Relaxed structures: BiAs

One point defect at a time was put into BiAs: As vacancy; Bi-on-As antisite; B interstitial. The perfect cell has 32 atoms. Its lattice was held, and the atoms relaxed.

BiAs (R3m), relaxed in r2SCAN (VASP):
{"group": "R3m", "cell": {"a": 4.194, "c": 11.261}, "sites": [["As", "3a", 0, 0, 0.2307], ["Bi", "3a", 0, 0, 0.7693]]}

A neutral As vacancy in BiAs (R3m), 32-atom cell, relaxed in r2SCAN (VASP):
{"group": "R3m", "cell": {"a": 16.778, "c": 11.261}, "sites": [["As", "9b", 0.0833, 0.1667, 0.8952], ["As", "9b", 0.1679, 0.084, 0.5644], ["As", "9b", 0.1688, 0.3375, 0.5676], ["As", "18c", 0.0862, 0.4179, 0.8943], ["Bi", "3a", 0, 0, 0.767], ["Bi", "9b", 0.0012, 0.5006, 0.7685], ["Bi", "9b", 0.0844, 0.1688, 0.4381], ["Bi", "9b", 0.1573, 0.0786, 0.1086], ["Bi", "18c", 0.0006, 0.2503, 0.7675]]}

A neutral As vacancy in BiAs (R3m), 32-atom cell, relaxed in PBEsol (GPAW):
{"group": "R3m", "cell": {"a": 16.725, "c": 10.732}, "sites": [["As", "9b", 0.0834, 0.1669, 0.8998], ["As", "9b", 0.1671, 0.0835, 0.5687], ["As", "9b", 0.169, 0.3381, 0.5734], ["As", "18c", 0.0864, 0.4184, 0.8992], ["Bi", "3a", 0, 0, 0.7611], ["Bi", "9b", 0.0005, 0.5002, 0.7636], ["Bi", "9b", 0.0851, 0.1703, 0.4327], ["Bi", "9b", 0.152, 0.076, 0.1061], ["Bi", "18c", 0.0001, 0.2506, 0.7625]]}

A neutral Bi-on-As antisite in BiAs (R3m), 32-atom cell, relaxed in r2SCAN (VASP):
{"group": "R3m", "cell": {"a": 16.778, "c": 11.261}, "sites": [["As", "9b", 0.0832, 0.1664, 0.8983], ["As", "9b", 0.1672, 0.0836, 0.5648], ["As", "9b", 0.1675, 0.3349, 0.5651], ["As", "18c", 0.0817, 0.4149, 0.8966], ["Bi", "3a", 0, 0, 0.2355], ["Bi", "3a", 0, 0, 0.7711], ["Bi", "9b", 0.0839, 0.1678, 0.4395], ["Bi", "9b", 0.1667, 0.3334, 0.1022], ["Bi", "9b", 0.1774, 0.0887, 0.0961], ["Bi", "18c", 0.0845, 0.4171, 0.436]]}

A neutral Bi-on-As antisite in BiAs (R3m), 32-atom cell, relaxed in PBEsol (GPAW):
{"group": "R3m", "cell": {"a": 16.725, "c": 10.732}, "sites": [["As", "9b", 0.0832, 0.1664, 0.9029], ["As", "9b", 0.1671, 0.0836, 0.5693], ["As", "9b", 0.1675, 0.3349, 0.5685], ["As", "18c", 0, 0.2514, 0.2352], ["Bi", "3a", 0, 0, 0.237], ["Bi", "3a", 0, 0, 0.7667], ["Bi", "9b", 0.0843, 0.1686, 0.4352], ["Bi", "9b", 0.1667, 0.3334, 0.0984], ["Bi", "9b", 0.1774, 0.0887, 0.0915], ["Bi", "18c", 0.0841, 0.4173, 0.4313]]}

A neutral B interstitial in BiAs (R3m), 32-atom cell, relaxed in r2SCAN (VASP):
33
Lattice="-8.3889 4.8433 3.7536 -8.3889 -4.8433 -3.7536 0 -9.6867 3.7536" pbc="T T T"
As -8.489 -7.197 -2.596
As -6.225 -3.675 -2.435
Bi -8.484 -4.732 -1.202
B -9.351 -11.557 -0.312
As -10.309 -13.045 0.877
As -8.541 -9.983 0.877
As -14.419 -5.85 0.951
As -6.378 -6.023 1.121
As -4.268 -2.369 1.121
As -12.655 -9.649 1.188
As -4.307 -9.64 1.158
As -10.464 -5.936 1.152
As -12.612 -2.368 1.205
As -8.46 -2.385 1.184
As -6.387 1.126 1.152
As -10.55 1.203 1.205
As -2.002 -6.113 1.733
Bi -15.902 -7.775 2.478
Bi -6.44 -10.877 2.551
Bi -8.466 -7.213 2.566
Bi -12.517 -7.15 2.579
Bi -14.783 -3.557 2.592
Bi -6.358 -3.598 2.559
Bi -4.282 0.035 2.566
Bi -10.614 -10.828 2.651
Bi -4.393 -7.236 2.676
Bi -10.545 -3.572 2.666
Bi -2.226 -3.481 2.676
Bi -12.537 -0.031 2.738
Bi -8.474 0.014 2.666
As -8.438 -5.178 4.704
Bi -6.362 -6.175 6.332
Bi -10.606 -6.009 6.346

A neutral B interstitial in BiAs (R3m), 32-atom cell, relaxed in PBEsol (GPAW):
33
Lattice="-8.3625 4.8281 3.5775 -8.3625 -4.8281 -3.5775 0 -9.6562 3.5775" pbc="T T T"
As -8.454 -7.167 -2.527
As -6.189 -3.673 -2.371
Bi -8.446 -4.706 -1.079
B -9.367 -11.495 -0.328
As -10.284 -13.022 0.791
As -8.502 -9.937 0.791
As -14.361 -5.803 0.869
As -6.366 -6.001 1.011
As -4.262 -2.356 1.011
As -12.614 -9.62 1.074
As -4.296 -9.621 1.051
As -10.434 -5.917 1.06
As -12.561 -2.393 1.104
As -8.429 -2.38 1.083
As -6.368 1.125 1.06
As -10.483 1.205 1.104
As -2.01 -6.086 1.514
Bi -6.423 -10.858 2.498
Bi -8.45 -7.278 2.46
Bi -12.473 -7.132 2.529
Bi -6.336 -3.588 2.501
Bi -4.197 0.088 2.46
Bi -10.598 -10.784 2.622
Bi -4.393 -7.208 2.581
Bi -10.503 -3.551 2.641
Bi -14.755 -3.548 2.553
Bi -2.229 -3.461 2.581
Bi -8.452 0.002 2.641
Bi -12.484 -0.039 2.661
As -8.431 -5.187 4.446
Bi -7.517 -2.906 5.873
Bi -6.336 -6.157 6.106
Bi -10.58 -5.974 6.13
